Tetragonal In2ScPd3 from first principles

This crystal was modelled from Mg2ScPd3 (P4/mmm) by replacing Mg by In.

How was it computed?
We optimised the atoms and lattice with plane-wave PBEsol in VASP, keeping the symmetry. We then ran the hybrid HSE06 (VASP) on the result. For comparison we relaxed it with the machine-learned potential PET-OMat-S and r2SCAN (VASP).

Computing times, on virtual CPUs of a shared Intel Xeon server
Method | k-points | One run
PBEsol (VASP) | 11×11×4 | 92 s on 1 CPU
r2SCAN (VASP) | 11×11×4 | 2.7 min on 4 CPUs
HSE06 (VASP) | 10×10×4 | 30 min on 16 CPUs
M06-SX (VASP) | 10×10×4 | 29 min on 16 CPUs
PET-OMat-S | n/a | under 1 s on 1 CPU
One run is the wall time to compute the 6-atom cell from scratch, at fixed geometry with those k-points, plus any analysis of its bands, orbitals and charges, which differs between methods. HSE06 (VASP) takes its exact exchange from every second k-point along each axis. M06-SX (VASP) takes its exact exchange from every second k-point along each axis.

HSE06 tends to make a metal's bands too wide and its moments too large, so a GGA is often nearer to measurement. The density of states is a broadened average over interpolated bands, and can be 20% or more from the value at the Fermi level itself.

Where are the atoms?
data_In2ScPd3
_symmetry_space_group_name_H-M 'P4/mmm'
_symmetry_Int_Tables_number 123
_cell_length_a 3.301
_cell_length_b 3.301
_cell_length_c 9.491
_cell_angle_alpha 90
_cell_angle_beta 90
_cell_angle_gamma 90
loop_
_atom_site_label
_atom_site_fract_x
_atom_site_fract_y
_atom_site_fract_z
In1 0 0 0.332
Sc1 0 0 0
Pd1 0.5 0.5 0.5
Pd2 0.5 0.5 0.162

What is known of its stability?
At 0 K, PBEsol finds no imaginary vibration at the zone centre.

What does the calculation predict?
Property | PBEsol | HSE06 | PET-OMat-S | r2SCAN
Formation energy (eV/atom) | −0.682 | n/a | −0.667 | −0.719
Volume per atom (Å³) | 17.24 | n/a | 18.15 | 17.67
Bulk modulus (GPa) | 132 | n/a | 104 | 128
Density of states at E_F (states/eV per atom) | 0.45 | 0.30 | n/a | 0.41
Shear modulus (GPa) | 42 | n/a | 30 | 42
Debye temperature from elasticity (K) | 272 | n/a | 231 | 272
Highest phonon at Γ (cm⁻¹) | 246 | n/a | 231 | 242

It has no band gap in PBEsol. It has none in HSE06 or M06-SX either.